Relaxed structures: Fe2B

Films of Fe2B with (100) faces were cut to different thicknesses. Each has the bulk's composition, and bare surfaces. The in-plane lattice was held at the bulk's, and all atoms relaxed.

The (100) surface of Fe2B (I4/mcm), 5.0 Å film, spin-polarized, relaxed in PBEsol:
12
Lattice="4.9832 0 0 0 4.1562 0 0 0 17.1414" pbc="T T F"
Fe 4.056 0 6.582
Fe 0.927 2.078 6.582
B 2.492 1.039 7.478
B 2.492 3.117 7.478
Fe 0.805 0 8.025
Fe 4.178 2.078 8.025
Fe 3.296 0 9.116
Fe 1.687 2.078 9.116
B 0 1.039 9.664
B 0 3.117 9.664
Fe 1.564 0 10.559
Fe 3.419 2.078 10.559

The (100) surface of Fe2B (I4/mcm), 5.0 Å film, spin-polarized, relaxed in r2SCAN (doubtful):
12
Lattice="5.0891 0 0 0 4.2381 0 0 0 17.1414" pbc="T T F"
Fe 4.16 0 6.523
Fe 0.929 2.119 6.523
B 2.545 1.06 7.484
B 2.545 3.179 7.484
Fe 0.839 0 8.006
Fe 4.25 2.119 8.006
Fe 3.384 0 9.135
Fe 1.705 2.119 9.135
B 0 1.06 9.657
B 0 3.179 9.657
Fe 1.616 0 10.618
Fe 3.473 2.119 10.618

The (100) surface of Fe2B (I4/mcm), 7.5 Å film, spin-polarized, relaxed in PBEsol:
18
Lattice="4.9832 0 0 0 4.1562 0 0 0 19.6334" pbc="T T F"
Fe 4.089 0 6.581
Fe 0.894 2.078 6.581
B 2.492 1.039 7.423
B 2.492 3.117 7.423
Fe 0.803 0 8.089
Fe 4.18 2.078 8.089
Fe 3.323 0 9.022
Fe 1.661 2.078 9.022
B 0 1.039 9.817
B 0 3.117 9.817
Fe 1.661 0 10.611
Fe 3.323 2.078 10.611
Fe 4.18 0 11.544
Fe 0.803 2.078 11.544
B 2.492 1.039 12.21
B 2.492 3.117 12.21
Fe 0.894 0 13.053
Fe 4.089 2.078 13.053

The (100) surface of Fe2B (I4/mcm), 7.5 Å film, spin-polarized, relaxed in r2SCAN (doubtful):
18
Lattice="5.0891 0 0 0 4.2381 0 0 0 19.6334" pbc="T T F"
Fe 4.172 0 6.508
Fe 0.917 2.119 6.508
B 2.545 1.06 7.41
B 2.545 3.179 7.41
Fe 0.83 0 8.055
Fe 4.259 2.119 8.055
Fe 3.395 0 9.02
Fe 1.694 2.119 9.02
B 0 1.06 9.817
B 0 3.179 9.817
Fe 1.694 0 10.614
Fe 3.395 2.119 10.614
Fe 4.259 0 11.579
Fe 0.83 2.119 11.579
B 2.545 1.06 12.223
B 2.545 3.179 12.223
Fe 0.917 0 13.125
Fe 4.172 2.119 13.125

The (100) surface of Fe2B (I4/mcm), 10.0 Å film, spin-polarized, relaxed in PBEsol:
24
Lattice="4.9832 0 0 0 4.1562 0 0 0 22.1255" pbc="T T F"
Fe 4.089 0 6.583
Fe 0.894 2.078 6.583
B 2.492 1.039 7.423
B 2.492 3.117 7.423
Fe 0.807 0 8.088
Fe 4.177 2.078 8.088
Fe 3.313 0 9.027
Fe 1.67 2.078 9.027
B 0 1.039 9.802
B 0 3.117 9.802
Fe 1.66 0 10.641
Fe 3.323 2.078 10.641
Fe 4.151 0 11.484
Fe 0.832 2.078 11.484
B 2.492 1.039 12.323
B 2.492 3.117 12.323
Fe 0.822 0 13.098
Fe 4.162 2.078 13.098
Fe 3.298 0 14.037
Fe 1.685 2.078 14.037
B 0 1.039 14.702
B 0 3.117 14.702
Fe 1.597 0 15.542
Fe 3.386 2.078 15.542

The (100) surface of Fe2B (I4/mcm), 10.0 Å film, spin-polarized, relaxed in r2SCAN (doubtful):
24
Lattice="5.0891 0 0 0 4.2381 0 0 0 22.1255" pbc="T T F"
Fe 4.179 0 6.479
Fe 0.91 2.119 6.479
B 2.545 1.06 7.368
B 2.545 3.179 7.368
Fe 0.831 0 8.035
Fe 4.258 2.119 8.035
Fe 3.386 0 8.984
Fe 1.703 2.119 8.984
B 0 1.06 9.777
B 0 3.179 9.777
Fe 1.696 0 10.647
Fe 3.393 2.119 10.647
Fe 4.241 0 11.478
Fe 0.848 2.119 11.478
B 2.545 1.06 12.349
B 2.545 3.179 12.349
Fe 0.842 0 13.141
Fe 4.247 2.119 13.141
Fe 3.375 0 14.091
Fe 1.714 2.119 14.091
B 0 1.06 14.757
B 0 3.179 14.757
Fe 1.635 0 15.646
Fe 3.454 2.119 15.646
